Relaxed structures: CMo2

Biaxial strain was applied to CMo2 in the (10-10) plane. Positive strain is tensile. The atoms and the rest of the lattice relaxed, so that the only stress is the imposed one.

CMo2 (P-3m1), relaxed in AM05 (VASP):
{"group": "P-3m1", "cell": {"a": 3.023, "c": 4.617}, "sites": [["C", "1a", 0, 0, 0], ["Mo", "2d", "1/3", "2/3", 0.7494]]}

CMo2 (P-3m1), relaxed in r2SCAN+rVV10 (our DFT code):
{"group": "P-3m1", "cell": {"a": 3.044, "c": 4.638}, "sites": [["C", "1a", 0, 0, 0], ["Mo", "2d", "1/3", "2/3", 0.7485]]}

CMo2 (P-3m1), relaxed in mBEEF (VASP):
{"group": "P-3m1", "cell": {"a": 3.038, "c": 4.615}, "sites": [["C", "1a", 0, 0, 0], ["Mo", "2d", "1/3", "2/3", 0.7496]]}

CMo2 (P-3m1), relaxed in WC (SIESTA):
{"group": "P-3m1", "cell": {"a": 3.042, "c": 4.631}, "sites": [["C", "1a", 0, 0, 0], ["Mo", "2d", "1/3", "2/3", 0.748]]}

CMo2 (P-3m1), -1.5% biaxial strain in the (10-10) plane, relaxed in r2SCAN (our DFT code):
{"group": "C2/m", "cell": {"a": 5.342, "b": 3.004, "c": 4.578, "beta": 90.27}, "sites": [["C", "2a", 0, 0, 0], ["Mo", "4i", 0.1669, 0.5, 0.7482]]}

CMo2 (P-3m1), -1.5% biaxial strain in the (10-10) plane, relaxed in PBEsol (our DFT code):
{"group": "C2/m", "cell": {"a": 5.308, "b": 2.985, "c": 4.553, "beta": 90.3}, "sites": [["C", "2a", 0, 0, 0], ["Mo", "4i", 0.167, 0.5, 0.748]]}

CMo2 (P-3m1), -1.5% biaxial strain in the (10-10) plane, relaxed in r2SCAN+rVV10 (our DFT code):
{"group": "C2/m", "cell": {"a": 5.331, "b": 2.998, "c": 4.568, "beta": 90.29}, "sites": [["C", "2a", 0, 0, 0], ["Mo", "4i", 0.1669, 0.5, 0.7476]]}

CMo2 (P-3m1), -1.5% biaxial strain in the (10-10) plane, relaxed in mBEEF (VASP):
{"group": "C2/m", "cell": {"a": 5.32, "b": 2.993, "c": 4.544, "beta": 90.25}, "sites": [["C", "2a", 0, 0, 0], ["Mo", "4i", 0.1669, 0.5, 0.7486]]}

CMo2 (P-3m1), -1.5% biaxial strain in the (10-10) plane, relaxed in WC (SIESTA):
{"group": "C2/m", "cell": {"a": 5.327, "b": 2.996, "c": 4.561, "beta": 90.3}, "sites": [["C", "2a", 0, 0, 0], ["Mo", "4i", 0.167, 0.5, 0.7471]]}

CMo2 (P-3m1), -0.75% biaxial strain in the (10-10) plane, relaxed in r2SCAN (our DFT code):
{"group": "C2/m", "cell": {"a": 5.312, "b": 3.027, "c": 4.612, "beta": 90.13}, "sites": [["C", "2a", 0, 0, 0], ["Mo", "4i", 0.1667, 0.5, 0.7486]]}

CMo2 (P-3m1), -0.75% biaxial strain in the (10-10) plane, relaxed in PBEsol (our DFT code):
{"group": "C2/m", "cell": {"a": 5.278, "b": 3.008, "c": 4.588, "beta": 90.15}, "sites": [["C", "2a", 0, 0, 0], ["Mo", "4i", 0.1668, 0.5, 0.7484]]}

CMo2 (P-3m1), -0.75% biaxial strain in the (10-10) plane, relaxed in r2SCAN+rVV10 (our DFT code):
{"group": "C2/m", "cell": {"a": 5.301, "b": 3.021, "c": 4.603, "beta": 90.14}, "sites": [["C", "2a", 0, 0, 0], ["Mo", "4i", 0.1667, 0.5, 0.748]]}

CMo2 (P-3m1), -0.75% biaxial strain in the (10-10) plane, relaxed in mBEEF (VASP):
{"group": "C2/m", "cell": {"a": 5.29, "b": 3.015, "c": 4.579, "beta": 90.12}, "sites": [["C", "2a", 0, 0, 0], ["Mo", "4i", 0.1668, 0.5, 0.749]]}

CMo2 (P-3m1), -0.75% biaxial strain in the (10-10) plane, relaxed in HSE06 (our DFT code):
{"group": "C2/m", "cell": {"a": 5.288, "b": 3.016, "c": 4.561, "beta": 90.11}, "sites": [["C", "2a", 0, 0, 0], ["Mo", "4i", 0.1667, 0.5, 0.7504]]}

CMo2 (P-3m1), -0.75% biaxial strain in the (10-10) plane, relaxed in WC (SIESTA):
{"group": "C2/m", "cell": {"a": 5.298, "b": 3.019, "c": 4.595, "beta": 90.14}, "sites": [["C", "2a", 0, 0, 0], ["Mo", "4i", 0.1669, 0.5, 0.7476]]}

CMo2 (P-3m1), +0.75% biaxial strain in the (10-10) plane, relaxed in r2SCAN (our DFT code):
{"group": "C2/m", "cell": {"a": 5.257, "b": 3.073, "c": 4.682, "beta": 90.12}, "sites": [["C", "2a", 0, 0, 0], ["Mo", "4i", 0.1666, 0.5, 0.2503]]}

CMo2 (P-3m1), +0.75% biaxial strain in the (10-10) plane, relaxed in PBEsol (our DFT code):
{"group": "C2/m", "cell": {"a": 5.222, "b": 3.053, "c": 4.657, "beta": 90.13}, "sites": [["C", "2a", 0, 0, 0], ["Mo", "4i", 0.1665, 0.5, 0.2504]]}

CMo2 (P-3m1), +0.75% biaxial strain in the (10-10) plane, relaxed in r2SCAN+rVV10 (our DFT code):
{"group": "C2/m", "cell": {"a": 5.245, "b": 3.067, "c": 4.672, "beta": 90.13}, "sites": [["C", "2a", 0, 0, 0], ["Mo", "4i", 0.1666, 0.5, 0.251]]}

CMo2 (P-3m1), +0.75% biaxial strain in the (10-10) plane, relaxed in mBEEF (VASP):
{"group": "C2/m", "cell": {"a": 5.234, "b": 3.061, "c": 4.648, "beta": 90.11}, "sites": [["C", "2a", 0, 0, 0], ["Mo", "4i", 0.1666, 0.5, 0.2498]]}

CMo2 (P-3m1), +0.75% biaxial strain in the (10-10) plane, relaxed in HSE06 (our DFT code):
{"group": "C2/m", "cell": {"a": 5.239, "b": 3.061, "c": 4.63, "beta": 90.1}, "sites": [["C", "2a", 0, 0, 0], ["Mo", "4i", 0.1666, 0.5, 0.2484]]}

CMo2 (P-3m1), +0.75% biaxial strain in the (10-10) plane, relaxed in WC (SIESTA):
{"group": "C2/m", "cell": {"a": 5.24, "b": 3.065, "c": 4.665, "beta": 90.13}, "sites": [["C", "2a", 0, 0, 0], ["Mo", "4i", 0.1664, 0.5, 0.2514]]}

CMo2 (P-3m1), +1.5% biaxial strain in the (10-10) plane, relaxed in r2SCAN (our DFT code):
{"group": "C2/m", "cell": {"a": 5.231, "b": 3.096, "c": 4.717, "beta": 90.22}, "sites": [["C", "2a", 0, 0, 0], ["Mo", "4i", 0.1665, 0.5, 0.2496]]}

CMo2 (P-3m1), +1.5% biaxial strain in the (10-10) plane, relaxed in PBEsol (our DFT code):
{"group": "C2/m", "cell": {"a": 5.196, "b": 3.076, "c": 4.692, "beta": 90.25}, "sites": [["C", "2a", 0, 0, 0], ["Mo", "4i", 0.1663, 0.5, 0.2497]]}

CMo2 (P-3m1), +1.5% biaxial strain in the (10-10) plane, relaxed in AM05 (VASP):
{"group": "C2/m", "cell": {"a": 5.183, "b": 3.068, "c": 4.686, "beta": 90.26}, "sites": [["C", "2a", 0, 0, 0], ["Mo", "4i", 0.1664, 0.5, 0.2492]]}

CMo2 (P-3m1), +1.5% biaxial strain in the (10-10) plane, relaxed in r2SCAN+rVV10 (our DFT code):
{"group": "C2/m", "cell": {"a": 5.219, "b": 3.09, "c": 4.707, "beta": 90.25}, "sites": [["C", "2a", 0, 0, 0], ["Mo", "4i", 0.1665, 0.5, 0.2503]]}

CMo2 (P-3m1), +1.5% biaxial strain in the (10-10) plane, relaxed in mBEEF (VASP):
{"group": "C2/m", "cell": {"a": 5.209, "b": 3.084, "c": 4.682, "beta": 90.21}, "sites": [["C", "2a", 0, 0, 0], ["Mo", "4i", 0.1664, 0.5, 0.249]]}

CMo2 (P-3m1), +1.5% biaxial strain in the (10-10) plane, relaxed in HSE06 (our DFT code):
{"group": "C2/m", "cell": {"a": 5.216, "b": 3.084, "c": 4.665, "beta": 90.2}, "sites": [["C", "2a", 0, 0, 0], ["Mo", "4i", 0.1667, 0.5, 0.2478]]}

CMo2 (P-3m1), +1.5% biaxial strain in the (10-10) plane, relaxed in WC (SIESTA):
{"group": "C2/m", "cell": {"a": 5.213, "b": 3.088, "c": 4.699, "beta": 90.26}, "sites": [["C", "2a", 0, 0, 0], ["Mo", "4i", 0.1663, 0.5, 0.2507]]}

CMo2 (P-3m1), +1.5% biaxial strain in the (10-10) plane, other dimensions held, relaxed in r2SCAN (our DFT code):
{"group": "C2/m", "cell": {"a": 5.283, "b": 3.096, "c": 4.717, "beta": 90.0}, "sites": [["C", "2a", 0, 0, 0], ["Mo", "4i", 0.1661, 0.5, 0.7513]]}

CMo2 (P-3m1), +1.5% biaxial strain in the (10-10) plane, other dimensions held, relaxed in PBEsol (our DFT code):
{"group": "C2/m", "cell": {"a": 5.249, "b": 3.076, "c": 4.692, "beta": 90.0}, "sites": [["C", "2a", 0, 0, 0], ["Mo", "4i", 0.166, 0.5, 0.7513]]}

CMo2 (P-3m1), +1.5% biaxial strain in the (10-10) plane, other dimensions held, relaxed in r2SCAN+rVV10 (our DFT code):
{"group": "C2/m", "cell": {"a": 5.272, "b": 3.09, "c": 4.707, "beta": 90.0}, "sites": [["C", "2a", 0, 0, 0], ["Mo", "4i", 0.1661, 0.5, 0.7506]]}

CMo2 (P-3m1), +1.5% biaxial strain in the (10-10) plane, other dimensions held, relaxed in mBEEF (VASP):
{"group": "C2/m", "cell": {"a": 5.262, "b": 3.084, "c": 4.682, "beta": 90.0}, "sites": [["C", "2a", 0, 0, 0], ["Mo", "4i", 0.1661, 0.5, 0.752]]}

CMo2 (P-3m1), +1.5% biaxial strain in the (10-10) plane, other dimensions held, relaxed in HSE06 (our DFT code):
{"group": "C2/m", "cell": {"a": 5.263, "b": 3.084, "c": 4.665, "beta": 90.0}, "sites": [["C", "2a", 0, 0, 0], ["Mo", "4i", 0.1664, 0.5, 0.753]]}

CMo2 (P-3m1), +1.5% biaxial strain in the (10-10) plane, other dimensions held, relaxed in WC (SIESTA):
{"group": "C2/m", "cell": {"a": 5.269, "b": 3.088, "c": 4.699, "beta": 90.0}, "sites": [["C", "2a", 0, 0, 0], ["Mo", "4i", 0.166, 0.5, 0.7502]]}
